Crystal record: HfCuAl (P4/nmm)

HfCuAl was built from HfCuSn (P4/nmm) by replacing Sn by Al.

We optimised the atoms and lattice with plane-wave r2SCAN, keeping the symmetry. For comparison we relaxed it with the hybrid HSE06.

Computing times, on virtual CPUs of a shared AMD EPYC server
Method | k-points | One run
r2SCAN | 9×9×5 | 38 s on 1 CPU
r2SCAN+SOC | 9×9×5 | 73 s on 1 CPU
HSE06 | 7×7×4 | 85 s on 2 CPUs
One run is the wall time to compute the 6-atom cell from scratch, at fixed geometry with those k-points, plus any analysis of its bands, orbitals and charges, which differs between methods.

The plasma energy is the unscreened one, from the bands' slopes on the Fermi surface, which was sampled on a fine grid of its own, and not on the k-mesh. It is not the plasmon's energy, which is shifted by transitions between bands. Among metals that have been measured, Drude fits to optical data mostly come within 10% of such values for simple and noble metals. They are up to about 40% lower for transition metals and their compounds, and lower still for strongly correlated ones. The mean over directions is a root mean square, and can be far from the value in any one direction: here the values in the basal plane and along c differ by a factor of up to 1.6. Spin-orbit coupling can matter with Hf: in tests on metals with 5d elements, it lowered the plasma energy by 5% typically and 17% at most. The resistivity is only the part that phonons cause in a perfect, ordered crystal, by the Boltzmann equation with harmonic phonons and no thermal expansion. In tests, half of 74 compounds measured 1.1 to 2 times r2SCAN's value, or 1.2 to 2.1 times PBEsol's, in part from their defects. A quarter measured more, carbides often several times as much, and a few about a third less than was computed. Spin-orbit coupling is left out, and can matter with Hf: in tests with Ta, W, Re, Ir and Pt, leaving it out put the resistivity 4 to 36% low. The mean over directions is the inverse of the mean conductivity, and is near a polycrystal's value. HSE06 tends to make a metal's bands too wide and its moments too large, so a GGA is often nearer to measurement.

The crystal is tetragonal (P4/nmm). Its primitive cell in fractional coordinates:
a, b, c = 3.901, 3.901, 6.521 Å; α, β, γ = 90°, 90°, 90°
Cu 0 0 0
Cu 0.5 0.5 0
Al 0.5 0 0.7685
Al 0 0.5 0.2315
Hf 0.5 0 0.3322
Hf 0 0.5 0.6678

Method | Formation energy (eV/atom) | Volume per atom (Å³) | Resistivity from phonons at 300 K (mean over directions), in μΩ cm | Drude plasma energy (mean over directions), in eV
r2SCAN | −0.290 | 16.54 | 27.8 | 4.39
HSE06 | −0.264 | 16.87 | n/a | n/a

It has no band gap in r2SCAN. It has none in HSE06 either.

At 0 K, r2SCAN finds no imaginary vibration in a supercell of 108 atoms.